Tetragonal Rb2NiF5 from first principles

The starting structure is a calculated one, made by putting other elements into a structure from the Materials Project or the Crystallography Open Database and relaxing it with the learned potential PET-OMat.

Method
The geometry is from r2SCAN (VASP, 520 eV cutoff) under symmetry constraints. Single-point runs followed with the hybrid HSE06 (VASP) and OFR2 (VASP). Values from PBEsol (VASP) follow a separate relaxation.

Computing times, on virtual CPUs of a shared Intel Xeon server
Method | k-points | One run
r2SCAN (VASP) | 6×6×9 | 3.4 min on 12 CPUs
PBEsol (VASP) | 6×6×9 | 2 min on 8 CPUs
OFR2 (VASP) | 6×6×9 | 4 min on 6 CPUs
HSE06 (VASP) | 3×3×5 | 5.7 min on 16 CPUs
One run is the wall time to compute the 8-atom cell from scratch, at fixed geometry with those k-points, plus any analysis of its bands, orbitals and charges, which differs between methods.

OFR2 is an orbital-free form of r2SCAN, made for metals, which takes the density's Laplacian in place of the kinetic energy density. OFR2 typically makes a semiconductor's gap 1.0 eV too narrow. The density of states is a broadened average over interpolated bands, and can be 20% or more from the value at the Fermi level itself. The spins were started parallel.

Properties
Band gap (eV): r2SCAN gives 0.45, HSE06 gives 2.69, PBEsol gives 0.00, OFR2 gives 0.22
Formation energy (eV/atom): r2SCAN gives −2.596
Spin moment per atom (μB): r2SCAN gives 0.12, HSE06 gives 0.12, PBEsol gives 0.01, OFR2 gives 0.12
Volume per atom (Å³): r2SCAN gives 17.90
Density of states within 0.4 eV of E_F (states/eV per atom): PBEsol gives 0.25

In r2SCAN the valence edge is mainly Ni d and F p; the conduction edge is mainly Ni d and F p. r2SCAN in the program GPAW has no result, as it didn't converge within the allowed steps.

Stability
In r2SCAN an antiparallel order lies 116 meV per Ni atom lower and has a gap of 1.14 eV.

Structure
data_Rb2NiF5
_symmetry_space_group_name_H-M 'P4/mmm'
_symmetry_Int_Tables_number 123
_cell_length_a 5.964
_cell_length_b 5.964
_cell_length_c 4.026
_cell_angle_alpha 90
_cell_angle_beta 90
_cell_angle_gamma 90
loop_
_atom_site_label
_atom_site_fract_x
_atom_site_fract_y
_atom_site_fract_z
F1 0 0 0.5
F2 0.2159 0.2159 0
Ni1 0 0 0
Rb1 0 0.5 0.5